Relaxed structures: Hf2TiS2Se4

Sheets with different numbers of (001) layers were taken from layered Hf2TiS2Se4, stacked as in the bulk. Indices refer to the conventional cell of the ordered crystal (C2/m). Each sheet stands free in vacuum, and its atoms and in-plane lattice relaxed.

Hf2TiS2Se4 (C2/m), relaxed in rVV10 (our DFT code):
{"group": "C2/m", "cell": {"a": 19.176, "b": 3.691, "c": 6.046, "beta": 90.18}, "sites": [["Hf", "4i", 0.1675, 0.5, 0.9964], ["S", "4i", 0.2218, 0, 0.7598], ["Se", "4i", 0.0524, 0.5, 0.7449], ["Se", "4i", 0.1084, 0, 0.2619], ["Ti", "2a", 0, 0, 0]]}

A sheet of Hf2TiS2Se4 (C2/m), 1 layer, relaxed in HSE06+D3 (VASP):
9
Lattice="9.6247 -0.0001 0 -0.6879 3.5733 0 0 0 16.1669" pbc="T T F"
Se 1.997 0.384 6.522
Se 8.307 1.599 6.566
S 4.822 2.781 6.661
Ti 0 0 8.083
Hf 6.177 1.189 8.075
Hf 2.76 2.384 8.092
S 4.115 0.792 9.506
Se 0.63 1.974 9.601
Se 6.94 3.189 9.645

A sheet of Hf2TiS2Se4 (C2/m), 1 layer, relaxed in rVV10 (our DFT code):
9
Lattice="9.7625 0.0006 0 -0.6975 3.6231 0 0 0 16.1669" pbc="T T F"
Se 2.028 0.39 6.491
Se 8.423 1.621 6.537
S 4.892 2.82 6.643
Ti 0 0 8.083
Hf 6.267 1.206 8.068
Hf 2.798 2.417 8.099
S 4.173 0.803 9.524
Se 0.642 2.002 9.63
Se 7.037 3.233 9.676

A sheet of Hf2TiS2Se4 (C2/m), 1 layer, relaxed in r2SCAN+D3(BJ) (our DFT code):
9
Lattice="9.6671 0 0 -0.6909 3.5889 0 0 0 16.1669" pbc="T T F"
Se 2.01 0.387 6.521
Se 8.34 1.605 6.566
S 4.844 2.793 6.66
Ti 0 0 8.083
Hf 6.205 1.194 8.073
Hf 2.772 2.395 8.094
S 4.133 0.796 9.507
Se 0.637 1.984 9.601
Se 6.967 3.202 9.646

A sheet of Hf2TiS2Se4 (C2/m), 2 layers, relaxed in HSE06+D3 (VASP):
18
Lattice="9.616 -0.0001 0 -0.6873 3.5701 0 0 0 22.2148" pbc="T T F"
Se 1.999 0.385 6.429
Se 8.299 1.598 6.468
S 4.818 2.779 6.566
Ti 0 0 7.989
Hf 6.172 1.188 7.98
Hf 2.76 2.383 8.001
S 4.115 0.792 9.416
Se 0.629 1.972 9.501
Se 6.934 3.186 9.548
Se 2.013 0.388 12.667
Se 8.318 1.601 12.714
S 4.832 2.781 12.799
Ti 0.018 0.004 14.226
Hf 6.187 1.191 14.214
Hf 2.775 2.385 14.235
S 4.129 0.795 15.649
Se 0.648 1.976 15.746
Se 6.948 3.189 15.786

A sheet of Hf2TiS2Se4 (C2/m), 2 layers, relaxed in rVV10 (our DFT code):
18
Lattice="9.7617 0.0004 0 -0.6975 3.6233 0 0 0 22.2148" pbc="T T F"
Se 2.032 0.391 6.486
Se 8.419 1.621 6.519
S 4.89 2.82 6.632
Hf 6.267 1.207 8.054
Hf 2.804 2.419 8.093
Ti 9.062 3.623 8.073
S 4.178 0.804 9.525
Se 0.638 2.002 9.611
Se 7.034 3.233 9.662
Se 2.049 0.394 12.553
Se 8.444 1.626 12.604
S 4.905 2.823 12.69
Ti 0.021 0.004 14.142
Hf 6.278 1.209 14.122
Hf 2.815 2.421 14.16
S 4.193 0.807 15.583
Se 0.664 2.007 15.696
Se 7.051 3.236 15.729

A sheet of Hf2TiS2Se4 (C2/m), 2 layers, relaxed in r2SCAN+D3(BJ) (our DFT code):
18
Lattice="9.6587 0.0002 0 -0.6902 3.5855 0 0 0 22.2148" pbc="T T F"
Se 2.012 0.387 6.514
Se 8.33 1.604 6.55
S 4.838 2.791 6.648
Ti 9.657 0 8.074
Hf 6.2 1.194 8.06
Hf 2.773 2.393 8.088
S 4.134 0.796 9.505
Se 0.633 1.981 9.583
Se 6.96 3.199 9.632
Se 2.027 0.39 12.583
Se 8.354 1.608 12.632
S 4.853 2.793 12.71
Ti 0.02 0.004 14.141
Hf 6.214 1.196 14.127
Hf 2.787 2.396 14.155
S 4.149 0.799 15.567
Se 0.657 1.986 15.665
Se 6.975 3.202 15.701
